Computed properties of ZrReS4 (C2/m)

The starting structure is that of ReSe2 (P-1), with Se replaced by S and half of the Re replaced by Zr in one ordered arrangement.

Method
We optimised the atoms and lattice with plane-wave r2SCAN+rVV10 in our DFT code, keeping the symmetry. We then ran the hybrid HSE06 (our DFT code) on the result. For comparison we relaxed it with rVV10 (our DFT code).

Computing times, on virtual CPUs of a shared AMD EPYC server
Method | k-points | One run
r2SCAN+rVV10 (our DFT code) | 6×6×5 | 95 s on 2 CPUs
r2SCAN+rVV10 (VASP) | 6×6×5 | not given
rVV10 (our DFT code) | 6×6×5 | 90 s on 1 CPU
r2SCAN (our DFT code) | 6×6×5 | 43 s on 1 CPU
HSE06 (our DFT code) | 6×6×5 | 52 s on 6 CPUs
One run is the wall time to compute the 12-atom cell from scratch, at fixed geometry with those k-points, plus any analysis of its bands, orbitals and charges, which differs between methods.

The formation energy's elemental references include the S8 molecule. HSE06 tends to make a metal's bands too wide and its moments too large, so a GGA is often nearer to measurement. The density of states is a broadened average over interpolated bands, and can be 20% or more from the value at the Fermi level itself.

Structure
The crystal is monoclinic, C2/m (No. 12), with a = 11.846 Å, b = 6.744 Å, c = 6.331 Å, β = 107.7°. Its sites are S 8j (0.1161, 0.257, 0.246), 4i (0.3758, 0, 0.229), 4i (0.1061, 0, 0.720); Zr 4i (0.2500, 0, 0.497); Re 4h (0, 0.296, 1/2).

Properties
Property | Method and value
Formation energy (eV/atom) | r2SCAN+rVV10 gives −1.120, rVV10 gives −1.019
Volume per atom (Å³) | r2SCAN+rVV10 gives 20.08, rVV10 gives 20.56
Bulk modulus (GPa) | rVV10 gives 44
Density of states within 0.4 eV of E_F (states/eV per atom) | r2SCAN+rVV10 gives 0.40, HSE06 gives 0.26, rVV10 gives 0.45
Shear modulus (GPa) | rVV10 gives 21
Highest phonon at Γ (cm⁻¹) | rVV10 gives 375

It has no band gap in r2SCAN+rVV10, and the states at the Fermi level are mainly Re d and S p. It has none in HSE06 either.

Stability
At 0 K, rVV10 finds it unstable, with imaginary vibration at the zone centre (down to 47i cm⁻¹).